Relaxed structures: Zn5Se3STe

Biaxial strain was applied to Zn5Se3STe in the (001) plane. Positive strain is tensile. Indices refer to the conventional cell of the ordered crystal (Cm). The atoms and the rest of the lattice relaxed, so that the only stress is the imposed one.

Zn5Se3STe (Cm), relaxed in r2SCAN (our DFT code):
{"group": "Cm", "cell": {"a": 20.953, "b": 4.035, "c": 5.686, "beta": 105.72}, "sites": [["S", "2a", 0.1037, 0.5, 0.8555], ["Se", "2a", 0.2007, 0, 0.449], ["Se", "2a", 0.2954, 0.5, 0.0447], ["Se", "2a", 0.3985, 0, 0.649], ["Te", "2a", 0.0017, 0, 0.2507], ["Zn", "2a", 0.0049, 0.5, 0.5394], ["Zn", "2a", 0.1063, 0, 0.0821], ["Zn", "2a", 0.1955, 0.5, 0.6929], ["Zn", "2a", 0.3003, 0, 0.2969], ["Zn", "2a", 0.3931, 0.5, 0.8897]]}

Zn5Se3STe (Cm), relaxed in LDA (CP2K):
{"group": "Cm", "cell": {"a": 20.654, "b": 3.977, "c": 5.607, "beta": 105.72}, "sites": [["S", "2a", 0.1037, 0.5, 0.8561], ["Se", "2a", 0.2007, 0, 0.449], ["Se", "2a", 0.2951, 0.5, 0.0444], ["Se", "2a", 0.3987, 0, 0.6491], ["Te", "2a", 0.0018, 0, 0.2505], ["Zn", "2a", 0.0051, 0.5, 0.5404], ["Zn", "2a", 0.1064, 0, 0.0813], ["Zn", "2a", 0.1952, 0.5, 0.6925], ["Zn", "2a", 0.3003, 0, 0.2969], ["Zn", "2a", 0.393, 0.5, 0.8896]]}

Zn5Se3STe (Cm), -1% biaxial strain in the (001) plane, relaxed in r2SCAN (our DFT code):
{"group": "Cm", "cell": {"a": 20.743, "b": 3.994, "c": 5.747, "beta": 105.71}, "sites": [["S", "2a", 0.1036, 0.5, 0.8554], ["Se", "2a", 0.2005, 0, 0.4486], ["Se", "2a", 0.2951, 0.5, 0.0446], ["Se", "2a", 0.3984, 0, 0.649], ["Te", "2a", 0.0015, 0, 0.2507], ["Zn", "2a", 0.005, 0.5, 0.5396], ["Zn", "2a", 0.1064, 0, 0.0823], ["Zn", "2a", 0.1956, 0.5, 0.6926], ["Zn", "2a", 0.3005, 0, 0.2971], ["Zn", "2a", 0.3932, 0.5, 0.8901]]}

Zn5Se3STe (Cm), -1% biaxial strain in the (001) plane, relaxed in PBEsol (our DFT code):
{"group": "Cm", "cell": {"a": 20.611, "b": 3.968, "c": 5.714, "beta": 105.71}, "sites": [["S", "2a", 0.1036, 0.5, 0.8558], ["Se", "2a", 0.2005, 0, 0.4485], ["Se", "2a", 0.295, 0.5, 0.0443], ["Se", "2a", 0.3986, 0, 0.6491], ["Te", "2a", 0.0015, 0, 0.2506], ["Zn", "2a", 0.0052, 0.5, 0.5401], ["Zn", "2a", 0.1063, 0, 0.0818], ["Zn", "2a", 0.1954, 0.5, 0.6923], ["Zn", "2a", 0.3006, 0, 0.2972], ["Zn", "2a", 0.3932, 0.5, 0.8903]]}

Zn5Se3STe (Cm), -1% biaxial strain in the (001) plane, relaxed in LDA (CP2K):
{"group": "Cm", "cell": {"a": 20.446, "b": 3.937, "c": 5.669, "beta": 105.71}, "sites": [["S", "2a", 0.1037, 0.5, 0.856], ["Se", "2a", 0.2006, 0, 0.4485], ["Se", "2a", 0.2948, 0.5, 0.0442], ["Se", "2a", 0.3985, 0, 0.6491], ["Te", "2a", 0.0016, 0, 0.2506], ["Zn", "2a", 0.0052, 0.5, 0.5407], ["Zn", "2a", 0.1065, 0, 0.0815], ["Zn", "2a", 0.1954, 0.5, 0.6922], ["Zn", "2a", 0.3006, 0, 0.297], ["Zn", "2a", 0.3931, 0.5, 0.8901]]}

Zn5Se3STe (Cm), +1% biaxial strain in the (001) plane, relaxed in r2SCAN (our DFT code):
{"group": "Cm", "cell": {"a": 21.106, "b": 4.075, "c": 5.624, "beta": 105.15}, "sites": [["S", "2a", 0.3962, 0, 0.648], ["Se", "2a", 0.1014, 0.5, 0.8518], ["Se", "2a", 0.2044, 0, 0.4538], ["Se", "2a", 0.2992, 0.5, 0.0479], ["Te", "2a", 0.4982, 0.5, 0.2469], ["Zn", "2a", 0.107, 0, 0.1033], ["Zn", "2a", 0.2, 0.5, 0.6967], ["Zn", "2a", 0.3046, 0, 0.3023], ["Zn", "2a", 0.3938, 0.5, 0.8696], ["Zn", "2a", 0.4953, 0, 0.5297]]}

Zn5Se3STe (Cm), +1% biaxial strain in the (001) plane, relaxed in PBEsol (our DFT code):
{"group": "Cm", "cell": {"a": 20.971, "b": 4.049, "c": 5.588, "beta": 105.15}, "sites": [["S", "2a", 0.1037, 0.5, 0.3515], ["Se", "2a", 0.2008, 0, 0.9522], ["Se", "2a", 0.2954, 0.5, 0.5461], ["Se", "2a", 0.3988, 0, 0.1484], ["Te", "2a", 0.0018, 0, 0.7534], ["Zn", "2a", 0.0049, 0.5, 0.4702], ["Zn", "2a", 0.1062, 0, 0.1308], ["Zn", "2a", 0.1952, 0.5, 0.6975], ["Zn", "2a", 0.3002, 0, 0.3033], ["Zn", "2a", 0.393, 0.5, 0.8964]]}

Zn5Se3STe (Cm), +1% biaxial strain in the (001) plane, relaxed in LDA (CP2K):
{"group": "Cm", "cell": {"a": 20.803, "b": 4.017, "c": 5.544, "beta": 105.15}, "sites": [["S", "2a", 0.3962, 0, 0.6485], ["Se", "2a", 0.1012, 0.5, 0.8516], ["Se", "2a", 0.2047, 0, 0.454], ["Se", "2a", 0.2992, 0.5, 0.0479], ["Te", "2a", 0.4981, 0.5, 0.2465], ["Zn", "2a", 0.1071, 0, 0.1036], ["Zn", "2a", 0.1999, 0.5, 0.6966], ["Zn", "2a", 0.3049, 0, 0.3025], ["Zn", "2a", 0.3937, 0.5, 0.8685], ["Zn", "2a", 0.4951, 0, 0.5303]]}

Zn5Se3STe (Cm), +2% biaxial strain in the (001) plane, relaxed in r2SCAN (our DFT code):
{"group": "Cm", "cell": {"a": 21.258, "b": 4.116, "c": 5.56, "beta": 104.55}, "sites": [["S", "2a", 0.1039, 0.5, 0.352], ["Se", "2a", 0.2008, 0, 0.9519], ["Se", "2a", 0.2958, 0.5, 0.5464], ["Se", "2a", 0.3987, 0, 0.1483], ["Te", "2a", 0.0019, 0, 0.7535], ["Zn", "2a", 0.0047, 0.5, 0.4704], ["Zn", "2a", 0.1062, 0, 0.1304], ["Zn", "2a", 0.1953, 0.5, 0.6971], ["Zn", "2a", 0.2998, 0, 0.3029], ["Zn", "2a", 0.3929, 0.5, 0.8968]]}

Zn5Se3STe (Cm), +2% biaxial strain in the (001) plane, relaxed in PBEsol (our DFT code):
{"group": "Cm", "cell": {"a": 21.122, "b": 4.089, "c": 5.523, "beta": 104.55}, "sites": [["S", "2a", 0.3962, 0, 0.6484], ["Se", "2a", 0.101, 0.5, 0.8514], ["Se", "2a", 0.2044, 0, 0.4537], ["Se", "2a", 0.2991, 0.5, 0.048], ["Te", "2a", 0.4981, 0.5, 0.2462], ["Zn", "2a", 0.1072, 0, 0.1034], ["Zn", "2a", 0.2, 0.5, 0.697], ["Zn", "2a", 0.3049, 0, 0.303], ["Zn", "2a", 0.3939, 0.5, 0.8692], ["Zn", "2a", 0.4952, 0, 0.5297]]}

Zn5Se3STe (Cm), +2% biaxial strain in the (001) plane, relaxed in LDA (CP2K):
{"group": "Cm", "cell": {"a": 20.951, "b": 4.057, "c": 5.48, "beta": 104.54}, "sites": [["S", "2a", 0.3961, 0, 0.6485], ["Se", "2a", 0.1011, 0.5, 0.8514], ["Se", "2a", 0.2045, 0, 0.4538], ["Se", "2a", 0.2991, 0.5, 0.0481], ["Te", "2a", 0.498, 0.5, 0.246], ["Zn", "2a", 0.1073, 0, 0.1034], ["Zn", "2a", 0.2001, 0.5, 0.697], ["Zn", "2a", 0.3049, 0, 0.3031], ["Zn", "2a", 0.3937, 0.5, 0.8684], ["Zn", "2a", 0.4952, 0, 0.5303]]}

Zn5Se3STe (Cm), +2% biaxial strain in the (001) plane, other dimensions held, relaxed in r2SCAN (our DFT code):
{"group": "Cm", "cell": {"a": 21.264, "b": 4.116, "c": 5.695, "beta": 104.97}, "sites": [["S", "2a", 0.1038, 0.5, 0.3524], ["Se", "2a", 0.2008, 0, 0.952], ["Se", "2a", 0.2959, 0.5, 0.5465], ["Se", "2a", 0.3986, 0, 0.148], ["Te", "2a", 0.0019, 0, 0.7529], ["Zn", "2a", 0.0047, 0.5, 0.4716], ["Zn", "2a", 0.1061, 0, 0.1297], ["Zn", "2a", 0.1954, 0.5, 0.697], ["Zn", "2a", 0.2999, 0, 0.3029], ["Zn", "2a", 0.393, 0.5, 0.8971]]}

Zn5Se3STe (Cm), +2% biaxial strain in the (001) plane, other dimensions held, relaxed in PBEsol (our DFT code):
{"group": "Cm", "cell": {"a": 21.129, "b": 4.089, "c": 5.66, "beta": 104.98}, "sites": [["S", "2a", 0.3963, 0, 0.648], ["Se", "2a", 0.1011, 0.5, 0.8517], ["Se", "2a", 0.2043, 0, 0.4536], ["Se", "2a", 0.2992, 0.5, 0.048], ["Te", "2a", 0.4981, 0.5, 0.2469], ["Zn", "2a", 0.107, 0, 0.1031], ["Zn", "2a", 0.2001, 0.5, 0.6971], ["Zn", "2a", 0.3048, 0, 0.3031], ["Zn", "2a", 0.394, 0.5, 0.8698], ["Zn", "2a", 0.4952, 0, 0.5286]]}

Zn5Se3STe (Cm), +2% biaxial strain in the (001) plane, other dimensions held, relaxed in LDA (CP2K):
{"group": "Cm", "cell": {"a": 20.96, "b": 4.057, "c": 5.616, "beta": 104.98}, "sites": [["S", "2a", 0.3962, 0, 0.6481], ["Se", "2a", 0.1012, 0.5, 0.8518], ["Se", "2a", 0.2044, 0, 0.4538], ["Se", "2a", 0.2992, 0.5, 0.048], ["Te", "2a", 0.498, 0.5, 0.2468], ["Zn", "2a", 0.1071, 0, 0.1031], ["Zn", "2a", 0.2001, 0.5, 0.6971], ["Zn", "2a", 0.3048, 0, 0.3031], ["Zn", "2a", 0.3938, 0.5, 0.8691], ["Zn", "2a", 0.4952, 0, 0.5292]]}
